Cu2MgSiS3Te (Cm)

This crystal was built from Cu2ZnSiS3Te (Cm) by replacing Zn by Mg.

Method
We optimised the atoms and lattice with plane-wave r2SCAN, keeping the symmetry. For comparison we relaxed it with the hybrid HSE06 and PBEsol.

Computing times, on virtual CPUs of a shared AMD EPYC server
Method | k-points | One run
r2SCAN | 7×7×7 | 2.8 min on 1 CPU
PBEsol | 7×7×7 | 1.9 min on 1 CPU
r2SCAN+rVV10 | 7×7×7 | 97 s on 1 CPU
HISS | 7×7×7 | 85 s on 8 CPUs
HSE06 | 7×7×7 | 92 s on 8 CPUs
One run is the wall time to compute the 8-atom cell from scratch, at fixed geometry with those k-points, plus any analysis of its bands, orbitals and charges, which differs between methods.

Spin-orbit coupling is left out of the properties listed below, though the crystal holds Te. The formation energy's elemental references include the S8 molecule.

Properties
Property | r2SCAN | HSE06 | PBEsol
Band gap (eV) | 1.52 | 2.17 | 1.09
Formation energy (eV/atom) | −0.697 | −0.713 | −0.590
Volume per atom (Å³) | 20.59 | 20.90 | 20.15
Harmonic-mean electron mass (m_e) | 0.306 | 0.284 | n/a
Highest TO phonon at Γ (cm⁻¹) | 483 | n/a | 480

In r2SCAN the gap is nearly direct; the valence edge is mainly Cu d and Te p.

Stability
At 0 K, r2SCAN finds no imaginary vibration at the zone centre.

Structure
The crystal is monoclinic (Cm). Its primitive cell in POSCAR format:
Cu2MgSiS3Te
1.0
3.9566 -3.9351 0.0282
3.9566 3.9351 0.0282
-3.8375 0 5.2615
Si S Cu Mg Te
1 3 2 1 1
Direct
0.9672 0.9672 0.4675
0.8753 0.8753 0.72
0.0756 0.6347 0.2223
0.6347 0.0756 0.2223
0.7766 0.2259 0.0011
0.2259 0.7766 0.0011
0.4915 0.4915 0.4388
0.3538 0.3538 0.7439

Mg has 3 S at 2.47 to 2.49 and 1 Te at 2.77 Å; Si has 3 S at 2.15 to 2.17 and 1 Te at 2.48 Å; Cu has 3 S at 2.31 to 2.32 and 1 Te at 2.57 Å.